Relaxed structures: LuTaO4

In LuTaO4, every Lu atom was replaced by Y or La. Each began in the structure of LuTaO4, and the atoms and the lattice relaxed within its symmetry.

LaTaO4 (P-4m2), unstable to distortion according to a learned potential, relaxed in PBE (Quantum ESPRESSO):
{"group": "P-4m2", "cell": {"a": 3.633, "c": 5.792}, "sites": [["La", "1c", 0.5, 0.5, 0.5], ["O", "2g", 0, 0.5, 0.1566], ["O", "2g", 0, 0.5, 0.7413], ["Ta", "1a", 0, 0, 0]]}

LaTaO4 (P-4m2), held on the lattice of LuTaO4, relaxed in PBE (Quantum ESPRESSO):
{"group": "P-4m2", "cell": {"a": 3.55, "c": 5.324}, "sites": [["La", "1c", 0.5, 0.5, 0.5], ["O", "2g", 0, 0.5, 0.2156], ["O", "2g", 0, 0.5, 0.7868], ["Ta", "1a", 0, 0, 0]]}
